Relaxed structures: Pt3SeTe5

One point defect at a time was put into Pt3SeTe5: Te vacancy (site 2 of 2); Te-on-Pt antisite. The perfect cell has 27 atoms. Its lattice was held, and the atoms relaxed.

Pt3SeTe5 (P31m), relaxed in SOGGA (VASP) (doubtful: it relaxed to a cell whose proportions differ from the given one's by over 8%):
{"group": "P31m", "cell": {"a": 6.904, "c": 5.035}, "sites": [["Pt", "3c", 0, 0.3294, 0.9967], ["Se", "1a", 0, 0, 0.7556], ["Te", "2b", "1/3", "2/3", 0.7299], ["Te", "3c", 0, 0.6639, 0.2648]]}

A neutral Te vacancy (site 2 of 2) in Pt3SeTe5 (P31m), 27-atom cell, relaxed in r2SCAN (VASP):
{"group": "R3", "cell": {"a": 11.996, "c": 16.439}, "sites": [["Pt", "9b", 0.2145, 0.4372, 0.6723], ["Pt", "9b", 0.2191, 0.4416, 0.9982], ["Pt", "9b", 0.22, 0.4442, 0.329], ["Se", "9b", 0.0052, 0.3373, 0.5926], ["Te", "3a", 0, 0, 0.2461], ["Te", "3a", 0, 0, 0.5756], ["Te", "9b", 0.0084, 0.6698, 0.584], ["Te", "9b", 0.0992, 0.8972, 0.7519], ["Te", "9b", 0.1043, 0.888, 0.0812], ["Te", "9b", 0.1087, 0.8875, 0.4132]]}

A neutral Te vacancy (site 2 of 2) in Pt3SeTe5 (P31m), 27-atom cell, relaxed in PBEsol (VASP):
{"group": "R3", "cell": {"a": 11.992, "c": 15.368}, "sites": [["Pt", "9b", 0.2136, 0.4357, 0.6714], ["Pt", "9b", 0.2191, 0.4439, 0.3287], ["Pt", "9b", 0.2193, 0.4415, 0.998], ["Se", "9b", 0.0049, 0.3369, 0.5879], ["Te", "3a", 0, 0, 0.2428], ["Te", "3a", 0, 0, 0.5722], ["Te", "9b", 0.0068, 0.6702, 0.5793], ["Te", "9b", 0.0991, 0.8963, 0.7574], ["Te", "9b", 0.1038, 0.8884, 0.0842], ["Te", "9b", 0.1093, 0.8878, 0.4179]]}

A neutral Te vacancy (site 2 of 2) in Pt3SeTe5 (P31m), 27-atom cell, relaxed in SOGGA (VASP) (doubtful: it relaxed to a cell whose proportions differ from the given one's by over 8%):
{"group": "R3", "cell": {"a": 11.958, "c": 15.106}, "sites": [["Pt", "9b", 0.2133, 0.4354, 0.6712], ["Pt", "9b", 0.2187, 0.4437, 0.3285], ["Pt", "9b", 0.2193, 0.4415, 0.9979], ["Se", "9b", 0.0048, 0.3369, 0.5865], ["Te", "3a", 0, 0, 0.2423], ["Te", "3a", 0, 0, 0.5716], ["Te", "9b", 0.0063, 0.6702, 0.5784], ["Te", "9b", 0.0989, 0.8962, 0.7587], ["Te", "9b", 0.1039, 0.8884, 0.085], ["Te", "9b", 0.1097, 0.8879, 0.4189]]}

A neutral Te-on-Pt antisite in Pt3SeTe5 (P31m), 27-atom cell, relaxed in r2SCAN (VASP):
27
Lattice="-3.463 -5.9981 5.4795 6.926 0 5.4795 -3.463 5.9981 5.4795" pbc="T T T"
Se -0.001 0.002 4.241
Pt -1.128 -1.961 5.456
Pt 2.263 -0.004 5.456
Pt -1.145 1.983 5.488
Te 1.161 -2.011 6.843
Te -2.337 0.004 6.855
Te 1.165 2.026 6.855
Te -2.286 3.96 6.912
Te -2.171 -3.958 6.986
Te 4.513 -0.099 6.986
Te -0.247 -3.994 9.332
Te 3.582 -1.783 9.332
Te -3.477 -1.981 9.59
Te -3.453 1.987 9.566
Te 3.454 2.02 9.59
Te 0.006 3.984 9.566
Se -0.013 0.023 9.699
Te 2.329 -4.034 10.802
Pt -1.164 -1.968 10.925
Pt 2.286 0.024 10.925
Pt -4.619 -0.02 11.004
Pt -1.141 1.977 10.971
Pt 2.326 3.99 11.004
Te 1.102 -1.909 12.393
Te -2.315 -0.009 12.356
Te 1.165 2 12.356
Se 0.145 -0.251 15.092

A neutral Te-on-Pt antisite in Pt3SeTe5 (P31m), 27-atom cell, relaxed in PBEsol (VASP):
27
Lattice="-3.4618 -5.9961 5.1227 6.9237 0 5.1227 -3.4618 5.9961 5.1227" pbc="T T T"
Se 0.001 -0.002 3.909
Pt -1.124 -1.958 5.105
Pt 2.258 -0.005 5.105
Pt -1.137 1.969 5.13
Te -2.182 -3.991 6.525
Te 1.161 -2.011 6.469
Te 4.547 -0.105 6.525
Te -2.318 0.013 6.522
Te 1.147 2.014 6.522
Te -2.288 3.963 6.501
Te -0.268 -3.974 8.734
Te 3.575 -1.755 8.734
Te -3.451 -2.014 8.892
Te -3.444 1.99 8.856
Te 3.47 1.982 8.892
Te -0.001 3.977 8.856
Se -0.011 0.02 9.019
Te 2.301 -3.986 10.069
Pt -4.613 -0.036 10.226
Pt 2.338 3.977 10.226
Pt -1.17 -1.959 10.265
Pt 2.282 0.034 10.265
Pt -1.143 1.98 10.251
Te -2.334 0.011 11.621
Te 1.158 2.027 11.621
Te 1.079 -1.868 11.742
Se 0.169 -0.293 13.941

A neutral Te-on-Pt antisite in Pt3SeTe5 (P31m), 27-atom cell, relaxed in SOGGA (VASP) (doubtful: it relaxed to a cell whose proportions differ from the given one's by over 8%):
27
Lattice="-3.4519 -5.9788 5.0354 6.9037 0 5.0354 -3.4519 5.9788 5.0354" pbc="T T T"
Se 0.001 -0.002 3.84
Pt -1.124 -1.949 5.028
Pt 2.249 -0.001 5.028
Pt -1.132 1.961 5.062
Te -2.236 -3.986 6.386
Te 1.155 -2 6.395
Te 4.57 -0.056 6.386
Te -2.304 0.013 6.449
Te 1.141 2.002 6.449
Te -2.283 3.955 6.418
Te -0.324 -3.957 8.569
Te 3.589 -1.698 8.569
Te -3.439 -2.016 8.745
Te -3.434 1.985 8.712
Te 3.466 1.97 8.745
Te -0.002 3.967 8.712
Se -0.015 0.025 8.857
Te 2.299 -3.981 9.741
Pt -1.17 -1.954 10.107
Pt -4.599 -0.043 10.054
Pt 2.277 0.036 10.107
Pt -1.142 1.978 10.094
Pt 2.336 3.961 10.054
Te 1.099 -1.903 11.526
Te -2.328 0.015 11.455
Te 1.151 2.023 11.455
Se 0.2 -0.347 13.654
